Crystal record: BaNi4In12 (Im-3)

The starting structure is that of BaOs4Sb12 (Im-3), with Os replaced by Ni, and Sb replaced by In.

Method
VASP relaxed the atoms and the lattice in PBE, with PBE PAW potentials (Ni_pv, In_d, Ba_sv_GW), a 520 eV cutoff, Gaussian smearing of 0.1 eV and 4×4×4 k-points along the computed cell's own vectors. The spins are collinear and spin–orbit coupling is left out, so no moment has an orbital part. An atom's moment is the part within a sphere round it, so the atoms' moments needn't add up to the cell's.

Computing times, on virtual CPUs of a shared server
Method | k-points | Work | Runs | Total CPU time
PBE (VASP) | 4×4×4 | 1 cell of 17 atoms, relaxed | 6 | 5.1 h
A total includes any relaxation, mostly from another method's geometry, and further runs for band edges, spin states, other properties or references, whose cells and meshes can differ.

The PBE formation energy is against the pure elements, each relaxed by the same method, and has no fitted corrections. In a test on known compounds, such values lay typically 0.05 eV per atom from measured enthalpies, and over 0.18 in one case of ten. It doesn't show whether the crystal is stable against other compounds.

Structure
The crystal is cubic, Im-3 (No. 204), with a = 9.682 Å. These and the sites are of the conventional cell, and the computed one has 17 atoms.

Element | Site | Position | Spin moment in PBE (μB)
Ni | 8c | 1/4, 1/4, 1/4 | 0.00
In | 24g | 0, 0.3194, 0.2141 | 0.00
Ba | 2a | 0, 0, 0 | 0.00

Results
Property | Method and value
Net spin moment of the 17-atom cell | PBE gives 0.00 μB
Formation energy | PBE gives −0.076 eV/atom
Volume | PBE gives 26.69 Å³ per atom

In PBE the state given has no atom with a moment of 0.1 μB or more, and no gap or one of under 0.1 eV. Its spins started with sizes of 1.5 μB on Ni. The crystal was first relaxed from a start with parallel spins, and two other patterns of signs were then tried at that geometry. Both ended with much the same moments as the first. An order that wasn't tried may lie lower. The relaxation kept the symmetry of the atoms and their starting spins. Any distortions of under 0.02 Å were then averaged out.